Crystal record: Ta5V3W2Ru2 (I4mm)

Ta5V3W2Ru2 was built from Ta4WRu (P4/mmm) by replacing 37.5% of the Ta by V in an ordered pattern.

How was it computed?
r2SCAN: meta-GGA DFT, gave the structure
PBEsol: plane-wave DFT, relaxed for itself
PET-OMat-S: machine-learned potential, relaxed for itself

Computing times, on virtual CPUs of a shared AMD EPYC server
Method | k-points | One run
r2SCAN | 7×7×7 | 1.7 min on 1 CPU
PBEsol | 7×7×7 | 70 s on 1 CPU
r2SCAN+SOC | 7×7×7 | 2.5 min on 2 CPUs
PET-OMat-S | n/a | under 1 s on 1 CPU
One run is the wall time to compute the 12-atom cell from scratch, at fixed geometry with those k-points, plus any analysis of its bands, orbitals and charges, which differs between methods.

The density of states is a broadened average over interpolated bands, and can be 20% or more from the value at the Fermi level itself.

Where are the atoms?
The crystal is tetragonal (I4mm). Its primitive cell in POSCAR format:
Ta5V3W2Ru2
1.0
-3.1351 3.1351 0
-3.1351 -3.1351 0
3.1351 0 9.5653
Ru V Ta W
2 3 5 2
Direct
0.2468 0.7468 0.4937
0.7467 0.2467 0.4934
0.1697 0.1697 0.3394
0.6697 0.6697 0.3394
0.4188 0.9188 0.8377
0.3298 0.3298 0.6595
0.8298 0.8298 0.6595
0.086 0.586 0.172
0.5856 0.0856 0.1713
0.9181 0.4181 0.8361
0.9995 0.9995 0.9991
0.4995 0.4995 0.9991

What does the calculation predict?
Property | r2SCAN | PBEsol | PET-OMat-S
Formation energy (eV/atom) | −0.207 | −0.176 | −0.176
Volume per atom (Å³) | 15.67 | 15.38 | 15.93
Bulk modulus (GPa) | n/a | 246 | 221
Density of states within 0.4 eV of E_F (states/eV per atom) | 0.62 | 0.66 | n/a
Shear modulus (GPa) | n/a | 96 | 82

It has no band gap in r2SCAN, and the states at the Fermi level are mainly V d and Ta d.

What is known of its stability?
At 0 K, r2SCAN finds no imaginary vibration at the zone centre. Its r2SCAN energy of mixing from Ta4WRu and V4WRu in the P4/mmm structure is +45 meV/atom.